Monoclinic Ga2Al6N4Sb3As from first principles

Ga2Al6N4Sb3As was derived from GaAl3N2Sb2 (Cmm2; itself made from GaAl3N4 by substitution) by replacing 25% of the Sb by As in an ordered pattern.

How was it computed?
VASP relaxed the cell in PBEsol, with PBE PAW potentials (N, Al, Ga_d, As, Sb), a 520 eV cutoff, Gaussian smearing of 0.1 eV. A copy was also relaxed with the machine-learned potential PET-OMat-S.

Computing times, on virtual CPUs of a shared Intel Xeon server
Method | k-points | One run
PBEsol (VASP) | 5×5×5 | 4.4 min on 2 CPUs
r2SCAN (VASP) | 5×5×5 | 4 min on 6 CPUs
PET-OMat-S | n/a | under 1 s on 1 CPU
One run is the wall time to compute the 16-atom cell from scratch, at fixed geometry with those k-points, plus any analysis of its bands, orbitals and charges, which differs between methods.

The density of states is a broadened average over interpolated bands, and can be 20% or more from the value at the Fermi level itself.

Where are the atoms?
The crystal is monoclinic (Cm). Its primitive cell in extended XYZ format, in Å:
16
Lattice="0 -6.2511 0.0225 -4.0994 3.1461 -5.6615 4.0994 3.1461 -5.6615" pbc="T T T"
N 2.435 0.025 -7.088
N -1.661 3.16 -7.042
N -2.435 0.025 -7.088
N 1.661 3.16 -7.042
Al 2.028 -1.543 -7.981
Al -2.137 1.62 -7.959
Al 0 3.33 -6.225
Al 0 -3.24 -0.642
Al 2.137 1.62 -7.959
Al -2.028 -1.543 -7.981
Ga 0 0.12 -0.847
Ga 0 -0.128 -6.482
As 0 -1.397 -3.913
Sb 0 4.852 -9.797
Sb 0 1.324 -4.095
Sb 0 1.487 -9.609

What is known of its stability?
At 0 K, PET-OMat-S finds it unstable, with imaginary vibration at the zone centre (down to 61i cm⁻¹).

What does the calculation predict?
Property | PBEsol | PET-OMat-S
Formation energy (eV/atom) | −0.362 | −0.356
Volume per atom (Å³) | 18.10 | 18.61
Density of states within 0.4 eV of E_F (states/eV per atom) | 0.25 | n/a

It has no band gap in PBEsol.